In2Ga3As3Sb2 (Cm)

In2Ga3As3Sb2 was modelled from In5As3Sb2 (Cm; itself made from InAs by substitution) by replacing 60% of the In by Ga in an ordered pattern.

How was it computed?
PBE: plane-wave DFT (VASP), gave the structure
MACE-MPA-0: machine-learned potential, relaxed for itself

Computing times, on virtual CPUs of a shared server
Method | k-points | One run
PBE (VASP) | 6×6×6 | 3.1 min on 4 CPUs
revTPSS (VASP) | 6×6×6 | 3.6 min on 8 CPUs
MACE-MPA-0 | n/a | under 1 s on 1 CPU
One run is the wall time to compute the 10-atom cell from scratch, at fixed geometry with those k-points, plus any analysis of its bands, orbitals and charges, which differs between methods.

Where are the atoms?
Monoclinic, Cm (No. 8), with a = 14.322 Å, b = 4.326 Å, c = 10.577 Å, β = 119.4°
As 2a (0.5910, 0, 0.3933), 2a (0.2060, 0, 0.8024), 2a (0.3981, 0, 0.6136)
Ga 2a (0.0071, 0, 0.2555), 2a (0.2029, 0, 0.0359), 2a (0.3953, 0, 0.8477)
In 2a (0.5983, 0, 0.6522), 2a (0.7963, 0, 0.4586)
Sb 2a (0.0027, 0, 0.9982), 2a (0.8022, 0, 0.1926)

What is known of its stability?
At 0 K, MACE-MPA-0 finds no imaginary vibration in a supercell of 80 atoms.

What does the calculation predict?
Method | Formation energy (eV/atom) | Volume per atom (Å³) | Bulk modulus (GPa)
PBE | −0.221 | 28.54 | n/a
MACE-MPA-0 | −0.222 | 28.53 | 50

It has no band gap in PBE. Local-orbital rev-vdW-DF2 in the program CP2K has no result, as it failed a test of convergence.